Relaxed structures: Ag2PdO2

Films of Ag2PdO2 with (110) faces were cut to different thicknesses. Each has the bulk's composition, and bare surfaces. Indices refer to the conventional cell of the ordered crystal (C2/m). The in-plane lattice was held at the bulk's, and all atoms relaxed.

Ag2PdO2 (C2/m), relaxed in HSE06:
{"group": "C2/m", "cell": {"a": 10.017, "b": 2.988, "c": 5.154, "beta": 116.94}, "sites": [["Ag", "4i", 0.1791, 0, 0.7264], ["O", "4i", 0.096, 0.5, 0.2834], ["Pd", "2a", 0, 0, 0]]}

The (110) surface of Ag2PdO2 (C2/m), 5.6 Å film, relaxed in HSE06:
10
Lattice="5.1415 0.102 0 -2.3607 4.6751 0 0 0 18.0495" pbc="T T F"
O 1.907 4.289 6.666
Ag -0.228 4.536 7.063
Pd -0.326 1.039 7.639
Ag 2.467 2.565 8.003
O 0.205 2.718 8.656
O 4.995 0.36 9.394
Ag 2.733 0.513 10.047
Pd 0.385 1.937 10.411
Ag 3.068 3.218 10.987
O 0.933 3.464 11.383

The (110) surface of Ag2PdO2 (C2/m), 5.6 Å film, relaxed in PBEsol:
10
Lattice="5.0818 0 0 -2.4254 4.6069 0 0 0 18.0495" pbc="T T F"
O 1.58 4.167 6.701
Ag -0.485 4.402 7.283
Pd -0.446 1.097 7.626
Ag 2.353 2.463 7.958
O 0.173 2.71 8.667
O 4.908 0.193 9.383
Ag 2.729 0.44 10.092
Pd 0.446 1.806 10.424
Ag 3.141 3.107 10.766
O 1.077 3.342 11.348

The (110) surface of Ag2PdO2 (C2/m), 5.6 Å film, relaxed in r2SCAN:
10
Lattice="5.0947 0.0486 0 -2.3875 4.6626 0 0 0 18.0495" pbc="T T F"
O 1.712 4.244 6.686
Ag -0.395 4.494 7.202
Pd -0.417 1.088 7.628
Ag 2.369 2.519 7.993
O 0.13 2.753 8.682
O -0.102 0.2 9.368
Ag 2.753 0.482 10.057
Pd 0.445 1.864 10.421
Ag 3.13 3.169 10.847
O 1.023 3.419 11.364

The (110) surface of Ag2PdO2 (C2/m), 8.5 Å film, relaxed in HSE06:
15
Lattice="5.1415 0.102 0 -2.3607 4.6751 0 0 0 20.8741" pbc="T T F"
O 1.703 4.482 6.628
Ag 2.848 2.652 7.013
Pd -0.056 0.931 7.652
Ag -0.091 4.106 7.971
O 1.069 2.262 8.748
O 4.189 0.759 9.349
Ag 2.952 3.524 9.9
Pd 0.039 1.984 10.437
Ag 2.268 0.546 10.974
O 1.03 3.312 11.525
O 4.151 1.808 12.126
Ag -2.191 4.537 12.904
Pd 0.134 3.037 13.222
Ag 2.372 1.418 13.861
O 1.156 4.263 14.246

The (110) surface of Ag2PdO2 (C2/m), 8.5 Å film, relaxed in PBEsol:
15
Lattice="5.0818 0 0 -2.4254 4.6069 0 0 0 20.8741" pbc="T T F"
O 1.625 4.098 6.632
Ag 2.745 2.319 7.197
Pd -0.098 0.805 7.64
Ag -0.232 4.014 7.88
O 0.877 2.26 8.686
O 4.012 0.61 9.399
Ag 2.884 3.415 9.897
Pd 0 1.935 10.437
Ag 2.198 0.455 10.977
O 1.07 3.26 11.475
O 4.205 1.61 12.188
Ag -2.194 4.463 12.994
Pd 0.098 3.065 13.234
Ag 2.337 1.551 13.677
O 1.031 4.379 14.242

The (110) surface of Ag2PdO2 (C2/m), 8.5 Å film, relaxed in r2SCAN:
15
Lattice="5.0947 0.0486 0 -2.3875 4.6626 0 0 0 20.8741" pbc="T T F"
O 1.702 4.302 6.62
Ag 2.84 2.487 7.113
Pd -0.022 0.872 7.636
Ag -0.133 4.073 7.952
O 1.038 2.272 8.735
O 4.077 0.698 9.342
Ag 2.914 3.494 9.908
Pd 0.019 1.968 10.437
Ag 2.218 0.491 10.966
O 1.055 3.287 11.533
O 4.094 1.713 12.139
Ag -2.217 4.526 12.922
Pd 0.059 3.064 13.238
Ag 2.291 1.498 13.762
O 1.043 4.345 14.255

The (110) surface of Ag2PdO2 (C2/m), 11.3 Å film, relaxed in HSE06:
20
Lattice="5.1415 0.102 0 -2.3607 4.6751 0 0 0 23.6987" pbc="T T F"
O 1.718 4.488 6.627
Ag 2.859 2.657 6.997
Pd -0.046 0.943 7.653
Ag -0.088 4.113 7.956
O 1.063 2.278 8.762
O 4.193 0.768 9.343
Ag 2.941 3.486 9.878
Pd 0.06 1.974 10.45
Ag 2.284 0.47 10.898
O 1.059 3.31 11.542
O 4.181 1.752 12.156
Ag -2.186 4.491 12.801
Pd 0.038 2.986 13.249
Ag 2.298 1.577 13.821
O 1.046 4.295 14.355
O -0.965 2.682 14.937
Ag 0.186 0.848 15.743
Pd 0.144 4.018 16.046
Ag 2.381 2.405 16.702
O 3.521 0.575 17.071

The (110) surface of Ag2PdO2 (C2/m), 11.3 Å film, relaxed in PBEsol:
20
Lattice="5.0818 0 0 -2.4254 4.6069 0 0 0 23.6987" pbc="T T F"
O 1.707 4.057 6.664
Ag 2.793 2.262 7.201
Pd -0.013 0.774 7.668
Ag -0.177 3.954 7.87
O 0.924 2.22 8.765
O 3.983 0.6 9.365
Ag 2.88 3.386 9.863
Pd -0.038 1.897 10.456
Ag 2.206 0.435 10.909
O 1.002 3.261 11.49
O 4.08 1.577 12.208
Ag -2.206 4.403 12.789
Pd 0.038 2.94 13.242
Ag 2.202 1.452 13.836
O 1.099 4.238 14.334
O -0.924 2.617 14.934
Ag 0.177 0.883 15.829
Pd 0.013 4.064 16.031
Ag 2.288 2.576 16.498
O 3.375 0.781 17.034

The (110) surface of Ag2PdO2 (C2/m), 11.3 Å film, relaxed in r2SCAN:
20
Lattice="5.0947 0.0486 0 -2.3875 4.6626 0 0 0 23.6987" pbc="T T F"
O 1.733 4.268 6.631
Ag 2.85 2.444 7.114
Pd 0.003 0.85 7.646
Ag -0.12 4.044 7.922
O 1.035 2.253 8.767
O 4.06 0.695 9.331
Ag 2.919 3.465 9.872
Pd 0.018 1.942 10.449
Ag 2.242 0.449 10.903
O 1.057 3.294 11.519
O 4.084 1.675 12.18
Ag -2.196 4.471 12.796
Pd 0.028 2.978 13.25
Ag 2.222 1.504 13.827
O 1.081 4.274 14.368
O -0.988 2.667 14.932
Ag 0.167 0.877 15.777
Pd 0.044 4.071 16.053
Ag 2.291 2.525 16.585
O 3.408 0.701 17.068
